Relaxed structures: PrTiO2S

In PrTiO2S, every Ti atom was replaced by Al, V or Mn. Each began in the structure of PrTiO2S, and the atoms and the lattice relaxed within its symmetry.

PrAlO2S (P4/mmm), held on the lattice of PrTiO2S, spin-polarized, relaxed in PBE (VASP):
{"group": "P4/mmm", "cell": {"a": 3.979, "c": 4.797}, "sites": [["Al", "1d", 0.5, 0.5, 0.5], ["O", "2e", 0, 0.5, 0.5], ["Pr", "1a", 0, 0, 0], ["S", "1c", 0.5, 0.5, 0]]}
